Relaxed structures: TaFe2Ni9

One point defect at a time was put into TaFe2Ni9: Fe vacancy; Ni vacancy (site 1 of 4); Ni vacancy (site 2 of 4). The perfect cell has 48 atoms. Its lattice was held, and the atoms relaxed.

TaFe2Ni9 (P4/mmm), spin-polarized, relaxed in r2SCAN:
{"group": "P4/mmm", "cell": {"a": 3.562, "c": 10.642}, "sites": [["Fe", "2g", 0, 0, 0.3398], ["Ni", "1c", 0.5, 0.5, 0], ["Ni", "2e", 0, 0.5, 0.5], ["Ni", "2h", 0.5, 0.5, 0.3361], ["Ni", "4i", 0, 0.5, 0.1728], ["Ta", "1a", 0, 0, 0]]}

TaFe2Ni9 (P4/mmm), spin-polarized, relaxed in r2SCAN+rVV10:
{"group": "P4/mmm", "cell": {"a": 3.55, "c": 10.606}, "sites": [["Fe", "2g", 0, 0, 0.3398], ["Ni", "1c", 0.5, 0.5, 0], ["Ni", "2e", 0, 0.5, 0.5], ["Ni", "2h", 0.5, 0.5, 0.3362], ["Ni", "4i", 0, 0.5, 0.1729], ["Ta", "1a", 0, 0, 0]]}

A neutral Fe vacancy in TaFe2Ni9 (P4/mmm), 48-atom cell, spin-polarized, relaxed in r2SCAN:
{"group": "I4mm", "cell": {"a": 7.124, "c": 21.284}, "sites": [["Fe", "2a", 0, 0, 0.3297], ["Fe", "2a", 0, 0, 0.6698], ["Fe", "2a", 0, 0, 0.8307], ["Fe", "4b", 0, 0.5, 0.1701], ["Fe", "4b", 0, 0.5, 0.3278], ["Ni", "8c", 0.2496, 0.2496, 0.3318], ["Ni", "8c", 0.2499, 0.2499, 0.1679], ["Ni", "8c", 0.25, 0.25, 0.0002], ["Ni", "8d", 0, 0.2466, 0.2485], ["Ni", "8d", 0, 0.2469, 0.088], ["Ni", "8d", 0, 0.2491, 0.7499], ["Ni", "8d", 0, 0.2492, 0.5867], ["Ni", "8d", 0, 0.2513, 0.4135], ["Ni", "8d", 0, 0.2514, 0.9135], ["Ta", "2a", 0, 0, 0.0002], ["Ta", "2a", 0, 0, 0.4996], ["Ta", "4b", 0, 0.5, 0.0022]]}

A neutral Fe vacancy in TaFe2Ni9 (P4/mmm), 48-atom cell, spin-polarized, relaxed in PBEsol:
{"group": "I4mm", "cell": {"a": 7.096, "c": 21.137}, "sites": [["Fe", "2a", 0, 0, 0.3294], ["Fe", "2a", 0, 0, 0.6699], ["Fe", "2a", 0, 0, 0.8305], ["Fe", "4b", 0, 0.5, 0.1702], ["Fe", "4b", 0, 0.5, 0.3277], ["Ni", "8c", 0.2491, 0.2491, 0.668], ["Ni", "8c", 0.2495, 0.2495, 0.3316], ["Ni", "8c", 0.2499, 0.2499, 0.0001], ["Ni", "8d", 0, 0.2474, 0.2486], ["Ni", "8d", 0, 0.2474, 0.0881], ["Ni", "8d", 0, 0.2493, 0.75], ["Ni", "8d", 0, 0.2493, 0.587], ["Ni", "8d", 0, 0.251, 0.4133], ["Ni", "8d", 0, 0.2512, 0.9132], ["Ta", "2a", 0, 0, 0.0003], ["Ta", "2a", 0, 0, 0.4996], ["Ta", "4b", 0, 0.5, 0.0021]]}

A neutral Fe vacancy in TaFe2Ni9 (P4/mmm), 48-atom cell, spin-polarized, relaxed in r2SCAN+rVV10:
{"group": "I4mm", "cell": {"a": 7.1, "c": 21.213}, "sites": [["Fe", "2a", 0, 0, 0.3298], ["Fe", "2a", 0, 0, 0.6698], ["Fe", "2a", 0, 0, 0.8307], ["Fe", "4b", 0, 0.5, 0.1701], ["Fe", "4b", 0, 0.5, 0.3278], ["Ni", "8c", 0.2496, 0.2496, 0.3317], ["Ni", "8c", 0.2497, 0.2497, 0.1679], ["Ni", "8c", 0.25, 0.25, 0.0002], ["Ni", "8d", 0, 0.2463, 0.2484], ["Ni", "8d", 0, 0.2467, 0.0881], ["Ni", "8d", 0, 0.2491, 0.7499], ["Ni", "8d", 0, 0.2493, 0.5868], ["Ni", "8d", 0, 0.2514, 0.4134], ["Ni", "8d", 0, 0.2515, 0.9135], ["Ta", "2a", 0, 0, 0.0002], ["Ta", "2a", 0, 0, 0.4996], ["Ta", "4b", 0, 0.5, 0.0022]]}

A neutral Ni vacancy (site 1 of 4) in TaFe2Ni9 (P4/mmm), 48-atom cell, spin-polarized, relaxed in r2SCAN:
{"group": "I4/mmm", "cell": {"a": 7.124, "c": 21.284}, "sites": [["Fe", "16m", 0.2487, 0.2487, 0.1697], ["Ni", "2a", 0, 0, 0], ["Ni", "4c", 0, 0.5, 0], ["Ni", "4e", 0, 0, 0.1675], ["Ni", "4e", 0, 0, 0.3322], ["Ni", "8g", 0, 0.5, 0.1682], ["Ni", "16n", 0, 0.2498, 0.4131], ["Ni", "16n", 0, 0.2498, 0.0852], ["Ni", "16n", 0, 0.2498, 0.25], ["Ta", "8h", 0.2409, 0.2409, 0.5]]}

A neutral Ni vacancy (site 1 of 4) in TaFe2Ni9 (P4/mmm), 48-atom cell, spin-polarized, relaxed in PBEsol:
{"group": "I4/mmm", "cell": {"a": 7.096, "c": 21.137}, "sites": [["Fe", "16m", 0.2486, 0.2486, 0.1699], ["Ni", "2a", 0, 0, 0], ["Ni", "4c", 0, 0.5, 0], ["Ni", "4e", 0, 0, 0.1675], ["Ni", "4e", 0, 0, 0.3322], ["Ni", "8g", 0, 0.5, 0.1683], ["Ni", "16n", 0, 0.2497, 0.4128], ["Ni", "16n", 0, 0.2499, 0.2501], ["Ni", "16n", 0, 0.25, 0.0854], ["Ta", "8h", 0.2407, 0.2407, 0.5]]}

A neutral Ni vacancy (site 1 of 4) in TaFe2Ni9 (P4/mmm), 48-atom cell, spin-polarized, relaxed in r2SCAN+rVV10:
{"group": "I4/mmm", "cell": {"a": 7.1, "c": 21.213}, "sites": [["Fe", "16m", 0.2487, 0.2487, 0.3303], ["Ni", "2b", 0, 0, 0.5], ["Ni", "4c", 0, 0.5, 0], ["Ni", "4e", 0, 0, 0.1678], ["Ni", "4e", 0, 0, 0.3325], ["Ni", "8g", 0, 0.5, 0.1682], ["Ni", "16n", 0, 0.2497, 0.087], ["Ni", "16n", 0, 0.2498, 0.4147], ["Ni", "16n", 0, 0.2499, 0.25], ["Ta", "8h", 0.2407, 0.2407, 0]]}

A neutral Ni vacancy (site 2 of 4) in TaFe2Ni9 (P4/mmm), 48-atom cell, spin-polarized, relaxed in r2SCAN:
{"group": "Immm", "cell": {"a": 7.124, "b": 7.124, "c": 21.284}, "sites": [["Fe", "8m", 0.2395, 0.5, 0.4235], ["Fe", "8m", 0.2489, 0.5, 0.0803], ["Ni", "2a", 0, 0, 0], ["Ni", "2c", 0, 0, 0.5], ["Ni", "2d", 0, 0.5, 0], ["Ni", "4i", 0, 0, 0.1627], ["Ni", "4i", 0, 0, 0.336], ["Ni", "4j", 0, 0.5, 0.1635], ["Ni", "4j", 0, 0.5, 0.3371], ["Ni", "8l", 0, 0.2482, 0.0818], ["Ni", "8l", 0, 0.2493, 0.4185], ["Ni", "8l", 0, 0.2508, 0.2499], ["Ni", "8n", 0.2493, 0.2518, 0], ["Ni", "16o", 0.2499, 0.2511, 0.3369], ["Ta", "8m", 0.2492, 0, 0.25]]}

A neutral Ni vacancy (site 2 of 4) in TaFe2Ni9 (P4/mmm), 48-atom cell, spin-polarized, relaxed in PBEsol:
{"group": "Immm", "cell": {"a": 7.096, "b": 7.096, "c": 21.137}, "sites": [["Fe", "8m", 0.2403, 0, 0.0766], ["Fe", "8m", 0.249, 0, 0.4199], ["Ni", "2b", 0, 0.5, 0.5], ["Ni", "2c", 0, 0, 0.5], ["Ni", "2d", 0, 0.5, 0], ["Ni", "4i", 0, 0, 0.1628], ["Ni", "4i", 0, 0, 0.3367], ["Ni", "4j", 0, 0.5, 0.1632], ["Ni", "4j", 0, 0.5, 0.3377], ["Ni", "8l", 0, 0.2495, 0.2501], ["Ni", "8l", 0, 0.2495, 0.0811], ["Ni", "8l", 0, 0.2512, 0.4183], ["Ni", "8n", 0.2491, 0.2486, 0.5], ["Ni", "16o", 0.2497, 0.2487, 0.1629], ["Ta", "8m", 0.2492, 0.5, 0.2499]]}

A neutral Ni vacancy (site 2 of 4) in TaFe2Ni9 (P4/mmm), 48-atom cell, spin-polarized, relaxed in r2SCAN+rVV10:
{"group": "Immm", "cell": {"a": 7.1, "b": 7.1, "c": 21.213}, "sites": [["Fe", "8m", 0.2392, 0, 0.0765], ["Fe", "8m", 0.2489, 0, 0.4197], ["Ni", "2b", 0, 0.5, 0.5], ["Ni", "2c", 0, 0, 0.5], ["Ni", "2d", 0, 0.5, 0], ["Ni", "4i", 0, 0, 0.1629], ["Ni", "4i", 0, 0, 0.3366], ["Ni", "4j", 0, 0.5, 0.1638], ["Ni", "4j", 0, 0.5, 0.3375], ["Ni", "8l", 0, 0.2492, 0.2501], ["Ni", "8l", 0, 0.2505, 0.0814], ["Ni", "8l", 0, 0.2518, 0.4182], ["Ni", "8n", 0.2494, 0.2483, 0.5], ["Ni", "16o", 0.2499, 0.2489, 0.163], ["Ta", "8m", 0.2492, 0.5, 0.25]]}
